Relaxed structures: InGa4PAs4

In InGa4PAs4 at 2 GPa, every In atom was replaced by Al or Sb. Each began in the structure of InGa4PAs4, and the atoms and the lattice relaxed at 2 GPa within its symmetry.

InGa4PAs4 (R3m), at 2 GPa, relaxed in r2SCAN:
{"group": "R3m", "cell": {"a": 3.999, "c": 49.233}, "sites": [["As", "3a", 0, 0, 0.1474], ["As", "3a", 0, 0, 0.3527], ["As", "3a", 0, 0, 0.5464], ["As", "3a", 0, 0, 0.9541], ["Ga", "3a", 0, 0, 0.0032], ["Ga", "3a", 0, 0, 0.1968], ["Ga", "3a", 0, 0, 0.4022], ["Ga", "3a", 0, 0, 0.7977], ["In", "3a", 0, 0, 0.5994], ["P", "3a", 0, 0, 0.75]]}

AlGa4PAs4 (R3m), at 2 GPa, relaxed in r2SCAN:
{"group": "R3m", "cell": {"a": 3.945, "c": 48.332}, "sites": [["Al", "3a", 0, 0, 0.6001], ["As", "3a", 0, 0, 0.1489], ["As", "3a", 0, 0, 0.3511], ["As", "3a", 0, 0, 0.5497], ["As", "3a", 0, 0, 0.9504], ["Ga", "3a", 0, 0, 0.0008], ["Ga", "3a", 0, 0, 0.1991], ["Ga", "3a", 0, 0, 0.4015], ["Ga", "3a", 0, 0, 0.7985], ["P", "3a", 0, 0, 0.7499]]}

AlGa4PAs4 (R3m), at 2 GPa, relaxed in PBEsol:
{"group": "R3m", "cell": {"a": 3.938, "c": 48.255}, "sites": [["Al", "3a", 0, 0, 0.3999], ["As", "3a", 0, 0, 0.0495], ["As", "3a", 0, 0, 0.4504], ["As", "3a", 0, 0, 0.6488], ["As", "3a", 0, 0, 0.8512], ["Ga", "3a", 0, 0, 0.2016], ["Ga", "3a", 0, 0, 0.5984], ["Ga", "3a", 0, 0, 0.8009], ["Ga", "3a", 0, 0, 0.9992], ["P", "3a", 0, 0, 0.2501]]}

SbGa4PAs4 (R3m), at 2 GPa, relaxed in r2SCAN:
{"group": "R3m", "cell": {"a": 3.928, "c": 52.676}, "sites": [["As", "3a", 0, 0, 0.039], ["As", "3a", 0, 0, 0.4598], ["As", "3a", 0, 0, 0.6433], ["As", "3a", 0, 0, 0.8558], ["Ga", "3a", 0, 0, 0.2046], ["Ga", "3a", 0, 0, 0.5964], ["Ga", "3a", 0, 0, 0.809], ["Ga", "3a", 0, 0, 0.9919], ["P", "3a", 0, 0, 0.2496], ["Sb", "3a", 0, 0, 0.4005]]}

SbGa4PAs4 (R3m), at 2 GPa, relaxed in PBEsol:
{"group": "R3m", "cell": {"a": 3.912, "c": 52.42}, "sites": [["As", "3a", 0, 0, 0.0394], ["As", "3a", 0, 0, 0.4591], ["As", "3a", 0, 0, 0.6434], ["As", "3a", 0, 0, 0.8554], ["Ga", "3a", 0, 0, 0.2045], ["Ga", "3a", 0, 0, 0.5965], ["Ga", "3a", 0, 0, 0.8087], ["Ga", "3a", 0, 0, 0.9922], ["P", "3a", 0, 0, 0.2495], ["Sb", "3a", 0, 0, 0.4012]]}
